Relaxed structures: B4CO4

Films of B4CO4 with (110) faces were cut to different thicknesses. Each has the bulk's composition, and bare surfaces. Indices refer to the conventional cell of the ordered crystal (I-4). The in-plane lattice was held at the bulk's, and all atoms relaxed.

B4CO4 (I-4), relaxed in r2SCAN+D4:
{"group": "I-4", "cell": {"a": 5.689, "c": 3.681}, "sites": [["B", "8g", 0.1027, 0.1958, 0.7501], ["C", "2a", 0, 0, 0], ["O", "8g", 0.111, 0.7159, 0.5385]]}

The (110) surface of B4CO4 (I-4), 4.0 Å film, relaxed in HSE06:
9
Lattice="3.6785 0 0 -1.8393 4.0206 0 0 0 16.1831" pbc="T T F"
O 0.013 0.443 6.448
O 1.468 2.21 6.819
B 1.072 0.949 7.131
B 1.105 3.471 7.052
C 1.882 0 8.092
B 2.944 0.55 9.131
B -0.768 3.072 9.052
O -0.371 1.81 9.364
O 1.852 3.577 9.735

The (110) surface of B4CO4 (I-4), 4.0 Å film, relaxed in PBEsol:
9
Lattice="3.6871 0 0 -1.8435 4.0292 0 0 0 16.1831" pbc="T T F"
O 0.006 0.465 6.447
O 1.485 2.225 6.824
B 1.072 0.96 7.14
B 1.106 3.49 7.055
C 1.878 0 8.092
B -0.771 3.069 9.043
B 2.95 0.539 9.128
O -0.359 1.804 9.359
O 1.85 3.564 9.736

The (110) surface of B4CO4 (I-4), 4.0 Å film, relaxed in r2SCAN:
9
Lattice="3.6897 0 0 -1.8448 4.0309 0 0 0 16.1831" pbc="T T F"
O 0.012 0.452 6.451
O 1.477 2.221 6.826
B 1.076 0.956 7.136
B 1.106 3.485 7.053
C 1.884 0 8.092
B -0.769 3.075 9.047
B 2.95 0.546 9.13
O -0.368 1.81 9.357
O 1.857 3.579 9.732

The (110) surface of B4CO4 (I-4), 4.0 Å film, relaxed in r2SCAN+D4:
9
Lattice="3.6813 0 0 -1.8407 4.023 0 0 0 16.1831" pbc="T T F"
O 0.008 0.458 6.45
O 1.48 2.22 6.827
B 1.072 0.958 7.137
B 1.102 3.482 7.052
C 1.877 0 8.092
B -0.768 3.065 9.046
B 2.943 0.541 9.131
O -0.361 1.803 9.356
O 1.849 3.565 9.733

The (110) surface of B4CO4 (I-4), 8.1 Å film, relaxed in HSE06:
18
Lattice="3.6785 0 0 -1.8393 4.0206 0 0 0 20.2123" pbc="T T F"
O 0.04 0.707 6.565
B 1.114 3.748 7.115
O 1.697 2.441 7.378
B 0.896 1.187 7.622
C -0.031 4.007 8.069
B -0.909 2.798 8.492
O -0.162 1.599 8.833
B 2.752 0.397 9.301
O 1.961 3.338 9.683
O 1.961 0.683 10.529
B -0.926 3.624 10.912
O -0.162 2.421 11.379
B 2.769 1.223 11.721
C 3.647 0.013 12.143
B 0.896 2.834 12.59
O 1.697 1.58 12.834
B 1.114 0.272 13.098
O 0.04 3.314 13.647

The (110) surface of B4CO4 (I-4), 8.1 Å film, relaxed in PBEsol:
18
Lattice="3.6871 0 0 -1.8435 4.0292 0 0 0 20.2123" pbc="T T F"
O 0.039 0.718 6.557
B 1.115 3.763 7.109
O 1.706 2.446 7.368
B 0.899 1.193 7.62
C -0.033 4.018 8.065
B -0.911 2.804 8.487
O -0.158 1.606 8.839
B 2.758 0.397 9.298
O 1.959 3.339 9.685
O 1.959 0.69 10.527
B -0.929 3.632 10.914
O -0.158 2.424 11.373
B 2.776 1.225 11.725
C 3.654 0.012 12.148
B 0.899 2.836 12.592
O 1.706 1.583 12.844
B 1.115 0.267 13.103
O 0.039 3.312 13.655

The (110) surface of B4CO4 (I-4), 8.1 Å film, relaxed in r2SCAN:
18
Lattice="3.6897 0 0 -1.8448 4.0309 0 0 0 20.2123" pbc="T T F"
O 0.038 0.705 6.554
B 1.115 3.752 7.105
O 1.701 2.441 7.356
B 0.913 1.181 7.593
C -0.03 4.015 8.061
B -0.902 2.806 8.496
O -0.168 1.607 8.839
B 2.753 0.405 9.296
O 1.961 3.345 9.682
O 1.961 0.686 10.53
B -0.937 3.626 10.916
O -0.168 2.424 11.373
B 2.787 1.225 11.716
C 3.66 0.016 12.152
B 0.913 2.85 12.62
O 1.701 1.59 12.856
B 1.115 0.279 13.108
O 0.038 3.326 13.658

The (110) surface of B4CO4 (I-4), 8.1 Å film, relaxed in r2SCAN+D4:
18
Lattice="3.6813 0 0 -1.8407 4.023 0 0 0 20.2123" pbc="T T F"
O 0.037 0.707 6.556
B 1.112 3.746 7.107
O 1.7 2.437 7.36
B 0.91 1.181 7.598
C -0.03 4.008 8.064
B -0.901 2.8 8.498
O -0.165 1.604 8.842
B 2.747 0.404 9.298
O 1.954 3.336 9.684
O 1.954 0.687 10.529
B -0.934 3.619 10.915
O -0.165 2.419 11.37
B 2.78 1.222 11.714
C 3.651 0.015 12.148
B 0.91 2.842 12.614
O 1.7 1.586 12.853
B 1.112 0.277 13.106
O 0.037 3.316 13.656

The (110) surface of B4CO4 (I-4), 12.1 Å film, relaxed in HSE06:
27
Lattice="3.6785 0 0 -1.8393 4.0206 0 0 0 24.2414" pbc="T T F"
O 0.051 0.708 6.571
B 1.126 3.747 7.119
O 1.709 2.44 7.38
B 0.91 1.186 7.624
C -0.019 4.007 8.072
B -0.898 2.798 8.498
O -0.152 1.6 8.844
B 2.762 0.397 9.304
O 1.971 3.334 9.683
O 1.964 0.685 10.529
B -0.936 3.648 10.919
O -0.171 2.435 11.437
B 2.731 1.202 11.749
C 3.655 0 12.121
B 0.891 2.818 12.492
O 1.668 1.585 12.804
B 0.903 0.373 13.323
O 0.125 3.336 13.712
O 0.132 0.687 14.559
B 0.923 3.624 14.937
O 1.687 2.421 15.397
B 0.942 1.222 15.743
C 1.82 0.014 16.169
B -0.93 2.834 16.618
O -0.13 1.581 16.861
B 2.965 0.274 17.122
O 1.89 3.313 17.671

The (110) surface of B4CO4 (I-4), 12.1 Å film, relaxed in PBEsol:
27
Lattice="3.6871 0 0 -1.8435 4.0292 0 0 0 24.2414" pbc="T T F"
O 0.051 0.718 6.559
B 1.128 3.761 7.11
O 1.718 2.445 7.365
B 0.914 1.192 7.616
C -0.02 4.017 8.063
B -0.898 2.805 8.49
O -0.147 1.606 8.847
B 2.768 0.397 9.298
O 1.97 3.335 9.68
O 1.963 0.691 10.524
B -0.941 3.657 10.916
O -0.168 2.439 11.43
B 2.737 1.205 11.75
C 3.662 0 12.121
B 0.894 2.824 12.492
O 1.676 1.59 12.811
B 0.903 0.372 13.325
O 0.119 3.338 13.718
O 0.126 0.694 14.562
B 0.924 3.632 14.944
O 1.697 2.423 15.395
B 0.945 1.224 15.751
C 1.823 0.012 16.178
B -0.93 2.837 16.625
O -0.125 1.585 16.876
B 2.971 0.268 17.132
O 1.894 3.311 17.683

The (110) surface of B4CO4 (I-4), 12.1 Å film, relaxed in r2SCAN:
27
Lattice="3.6897 0 0 -1.8448 4.0309 0 0 0 24.2414" pbc="T T F"
O 0.05 0.705 6.554
B 1.13 3.749 7.104
O 1.715 2.439 7.35
B 0.932 1.179 7.584
C -0.015 4.014 8.058
B -0.888 2.807 8.5
O -0.158 1.608 8.848
B 2.763 0.407 9.294
O 1.972 3.341 9.676
O 1.962 0.69 10.523
B -0.948 3.656 10.918
O -0.172 2.44 11.432
B 2.741 1.204 11.746
C 3.662 0 12.121
B 0.896 2.827 12.495
O 1.672 1.591 12.809
B 0.897 0.375 13.324
O 0.117 3.341 13.718
O 0.128 0.69 14.565
B 0.918 3.624 14.947
O 1.687 2.422 15.393
B 0.957 1.224 15.741
C 1.829 0.017 16.184
B -0.913 2.852 16.658
O -0.13 1.592 16.891
B 2.974 0.282 17.138
O 1.895 3.326 17.688

The (110) surface of B4CO4 (I-4), 12.1 Å film, relaxed in r2SCAN+D4:
27
Lattice="3.6813 0 0 -1.8407 4.023 0 0 0 24.2414" pbc="T T F"
O 0.049 0.708 6.56
B 1.126 3.744 7.11
O 1.713 2.435 7.359
B 0.927 1.18 7.596
C -0.016 4.007 8.065
B -0.888 2.801 8.505
O -0.154 1.605 8.854
B 2.757 0.405 9.3
O 1.966 3.331 9.681
O 1.956 0.691 10.526
B -0.945 3.649 10.919
O -0.169 2.435 11.431
B 2.735 1.202 11.747
C 3.654 0 12.121
B 0.894 2.821 12.494
O 1.672 1.588 12.81
B 0.896 0.374 13.322
O 0.116 3.332 13.716
O 0.125 0.692 14.56
B 0.916 3.618 14.942
O 1.687 2.418 15.387
B 0.953 1.222 15.736
C 1.824 0.016 16.176
B -0.914 2.843 16.646
O -0.128 1.588 16.882
B 2.967 0.279 17.132
O 1.89 3.315 17.681

The (110) surface of B4CO4 (I-4), 16.1 Å film, relaxed in HSE06:
36
Lattice="3.6785 0 0 -1.8393 4.0206 0 0 0 28.2706" pbc="T T F"
O 0.057 0.709 6.575
B 1.131 3.749 7.123
O 1.714 2.441 7.385
B 0.915 1.188 7.628
C -0.014 4.008 8.076
B -0.892 2.8 8.502
O -0.146 1.601 8.848
B 2.768 0.398 9.309
O 1.977 3.335 9.687
O 1.97 0.685 10.534
B -0.93 3.648 10.923
O -0.165 2.434 11.44
B 2.737 1.202 11.753
C 3.661 0 12.124
B 0.897 2.819 12.497
O 1.675 1.585 12.813
B 0.908 0.371 13.326
O 0.131 3.332 13.712
O 0.131 0.689 14.558
B 0.908 3.649 14.944
O 1.675 2.435 15.458
B 0.897 1.202 15.774
C 1.822 0 16.147
B -0.942 2.819 16.517
O -0.165 1.586 16.83
B 2.749 0.373 17.348
O 1.97 3.335 17.737
O 1.977 0.686 18.584
B -0.911 3.623 18.962
O -0.146 2.419 19.423
B 2.786 1.221 19.769
C 3.665 0.012 20.194
B 0.915 2.833 20.642
O 1.714 1.579 20.886
B 1.131 0.272 21.147
O 0.057 3.311 21.696

The (110) surface of B4CO4 (I-4), 16.1 Å film, relaxed in PBEsol:
36
Lattice="3.6871 0 0 -1.8435 4.0292 0 0 0 28.2706" pbc="T T F"
O 0.057 0.72 6.558
B 1.133 3.763 7.109
O 1.724 2.446 7.366
B 0.919 1.194 7.618
C -0.015 4.018 8.063
B -0.893 2.806 8.489
O -0.141 1.607 8.846
B 2.774 0.398 9.298
O 1.976 3.336 9.679
O 1.969 0.692 10.524
B -0.935 3.657 10.916
O -0.161 2.438 11.429
B 2.744 1.205 11.749
C 1.826 4.029 12.12
B 0.9 2.824 12.492
O 1.683 1.59 12.816
B 0.908 0.371 13.325
O 0.125 3.333 13.713
O 0.125 0.696 14.558
B 0.908 3.659 14.946
O 1.683 2.439 15.455
B 0.9 1.205 15.778
C 1.826 0 16.151
B -0.943 2.825 16.521
O -0.161 1.592 16.842
B 2.753 0.373 17.355
O 1.969 3.337 17.747
O 1.976 0.693 18.592
B -0.913 3.632 18.973
O -0.141 2.422 19.425
B 2.794 1.223 19.782
C 3.672 0.011 20.207
B 0.919 2.835 20.653
O 1.724 1.583 20.905
B 1.133 0.266 21.161
O 0.057 3.309 21.712

The (110) surface of B4CO4 (I-4), 16.1 Å film, relaxed in r2SCAN:
36
Lattice="3.6897 0 0 -1.8448 4.0309 0 0 0 28.2706" pbc="T T F"
O 0.057 0.704 6.554
B 1.136 3.749 7.103
O 1.721 2.438 7.352
B 0.937 1.179 7.586
C -0.009 4.013 8.058
B -0.882 2.806 8.498
O -0.151 1.607 8.846
B 2.769 0.405 9.294
O 1.979 3.339 9.675
O 1.969 0.689 10.523
B -0.941 3.654 10.916
O -0.165 2.438 11.431
B 2.749 1.202 11.745
C 1.825 4.03 12.119
B 0.903 2.827 12.496
O 1.681 1.59 12.814
B 0.902 0.374 13.322
O 0.125 3.336 13.713
O 0.125 0.695 14.557
B 0.902 3.657 14.948
O 1.681 2.441 15.457
B 0.903 1.204 15.775
C 1.825 0.001 16.152
B -0.941 2.828 16.525
O -0.165 1.593 16.84
B 2.749 0.377 17.354
O 1.969 3.342 17.747
O 1.979 0.692 18.595
B -0.92 3.626 18.977
O -0.151 2.424 19.424
B 2.807 1.225 19.772
C 3.68 0.018 20.213
B 0.937 2.852 20.684
O 1.721 1.593 20.919
B 1.136 0.282 21.167
O 0.057 3.326 21.717

The (110) surface of B4CO4 (I-4), 16.1 Å film, relaxed in r2SCAN+D4:
36
Lattice="3.6813 0 0 -1.8407 4.023 0 0 0 28.2706" pbc="T T F"
O 0.056 0.707 6.563
B 1.132 3.744 7.113
O 1.719 2.435 7.362
B 0.933 1.179 7.599
C -0.01 4.007 8.068
B -0.881 2.801 8.508
O -0.147 1.604 8.857
B 2.764 0.404 9.303
O 1.972 3.331 9.684
O 1.963 0.69 10.529
B -0.938 3.647 10.922
O -0.162 2.433 11.433
B 2.742 1.201 11.75
C 1.821 4.022 12.122
B 0.901 2.821 12.498
O 1.679 1.588 12.819
B 0.9 0.373 13.324
O 0.123 3.327 13.714
O 0.123 0.696 14.556
B 0.9 3.65 14.946
O 1.679 2.435 15.452
B 0.901 1.202 15.772
C 1.821 0.001 16.148
B -0.939 2.822 16.521
O -0.162 1.59 16.837
B 2.743 0.376 17.349
O 1.963 3.333 17.741
O 1.972 0.692 18.587
B -0.918 3.619 18.968
O -0.147 2.419 19.414
B 2.8 1.222 19.763
C 3.671 0.016 20.202
B 0.933 2.844 20.672
O 1.719 1.588 20.909
B 1.132 0.279 21.158
O 0.056 3.315 21.708
